Relaxed structures: RbKTl2Au4Te4

In RbKTl2Au4Te4, every Au atom was replaced by Cu, Ag or In. Each began in the structure of RbKTl2Au4Te4, and the atoms and the lattice relaxed within its symmetry.

RbKTl2Au4Te4 (C2/m), relaxed in PBEsol:
{"group": "C2/m", "cell": {"a": 20.835, "b": 4.667, "c": 8.075, "beta": 112.72}, "sites": [["Au", "4i", 0.1364, 0.5, 0.3038], ["Au", "4i", 0.1367, 0, 0.8034], ["K", "2d", 0, 0.5, 0.5], ["Rb", "2a", 0, 0, 0], ["Te", "4i", 0.1283, 0, 0.4628], ["Te", "4i", 0.1311, 0.5, 0.9641], ["Tl", "4i", 0.2498, 0.5, 0.7481]]}

RbKTl2Au4Te4 (C2/m), relaxed in HISS:
{"group": "C2/m", "cell": {"a": 21.473, "b": 4.691, "c": 8.127, "beta": 112.15}, "sites": [["Au", "4i", 0.133, 0.5, 0.3005], ["Au", "4i", 0.1333, 0, 0.7999], ["K", "2d", 0, 0.5, 0.5], ["Rb", "2a", 0, 0, 0], ["Te", "4i", 0.127, 0, 0.4615], ["Te", "4i", 0.1302, 0.5, 0.9633], ["Tl", "4i", 0.2497, 0.5, 0.7489]]}

RbKTl2Cu4Te4 (C2/m), relaxed in r2SCAN:
{"group": "C2/m", "cell": {"a": 21.787, "b": 4.429, "c": 7.667, "beta": 110.47}, "sites": [["Cu", "4i", 0.1335, 0.5, 0.3016], ["Cu", "4i", 0.1343, 0, 0.8015], ["K", "2d", 0, 0.5, 0.5], ["Rb", "2a", 0, 0, 0], ["Te", "4i", 0.1252, 0, 0.4607], ["Te", "4i", 0.1296, 0.5, 0.9628], ["Tl", "4i", 0.2496, 0.5, 0.746]]}

RbKTl2Cu4Te4 (C2/m), relaxed in HISS:
{"group": "C2/m", "cell": {"a": 21.741, "b": 4.465, "c": 7.732, "beta": 110.71}, "sites": [["Cu", "4i", 0.1329, 0.5, 0.3008], ["Cu", "4i", 0.1335, 0, 0.8004], ["K", "2d", 0, 0.5, 0.5], ["Rb", "2a", 0, 0, 0], ["Te", "4i", 0.1263, 0, 0.4614], ["Te", "4i", 0.1303, 0.5, 0.9634], ["Tl", "4i", 0.2496, 0.5, 0.7476]]}

RbKTl2Ag4Te4 (C2/m), relaxed in r2SCAN:
{"group": "C2/m", "cell": {"a": 20.828, "b": 4.797, "c": 8.309, "beta": 113.4}, "sites": [["Ag", "4i", 0.14, 0.5, 0.3076], ["Ag", "4i", 0.1412, 0, 0.8078], ["K", "2d", 0, 0.5, 0.5], ["Rb", "2a", 0, 0, 0], ["Te", "4i", 0.1261, 0, 0.4612], ["Te", "4i", 0.1301, 0.5, 0.9628], ["Tl", "4i", 0.2499, 0.5, 0.7481]]}

RbKTl2Ag4Te4 (C2/m), relaxed in HISS:
{"group": "C2/m", "cell": {"a": 21.012, "b": 4.802, "c": 8.32, "beta": 113.23}, "sites": [["Ag", "4i", 0.1381, 0.5, 0.3057], ["Ag", "4i", 0.1384, 0, 0.8049], ["K", "2d", 0, 0.5, 0.5], ["Rb", "2a", 0, 0, 0], ["Te", "4i", 0.1275, 0, 0.4621], ["Te", "4i", 0.1311, 0.5, 0.9641], ["Tl", "4i", 0.2497, 0.5, 0.7494]]}

RbKTl2In4Te4 (C2/m), held on the lattice of RbKTl2Au4Te4, relaxed in PBEsol:
{"group": "C2/m", "cell": {"a": 20.816, "b": 4.674, "c": 8.068, "beta": 112.73}, "sites": [["In", "4i", 0.1617, 0, 0.8095], ["In", "4i", 0.185, 0.5, 0.3671], ["K", "2d", 0, 0.5, 0.5], ["Rb", "2a", 0, 0, 0], ["Te", "4i", 0.1003, 0, 0.4296], ["Te", "4i", 0.104, 0.5, 0.9347], ["Tl", "4i", 0.2454, 0, 0.1999]]}

RbKTl2In4Te4 (C2/m), held on the lattice of RbKTl2Au4Te4, relaxed in r2SCAN:
{"group": "C2/m", "cell": {"a": 21.254, "b": 4.717, "c": 8.151, "beta": 112.47}, "sites": [["In", "4i", 0.1632, 0, 0.816], ["In", "4i", 0.1802, 0.5, 0.3595], ["K", "2d", 0, 0.5, 0.5], ["Rb", "2a", 0, 0, 0], ["Te", "4i", 0.1007, 0, 0.4345], ["Te", "4i", 0.1033, 0.5, 0.932], ["Tl", "4i", 0.2467, 0, 0.2092]]}

RbKTl2In4Te4 (C2/m), held on the lattice of RbKTl2Au4Te4, relaxed in HISS:
{"group": "C2/m", "cell": {"a": 21.466, "b": 4.694, "c": 8.123, "beta": 112.15}, "sites": [["In", "4i", 0.1577, 0, 0.8051], ["In", "4i", 0.1857, 0.5, 0.3714], ["K", "2d", 0, 0.5, 0.5], ["Rb", "2a", 0, 0, 0], ["Te", "4i", 0.102, 0, 0.4329], ["Te", "4i", 0.1046, 0.5, 0.9328], ["Tl", "4i", 0.2469, 0, 0.1872]]}
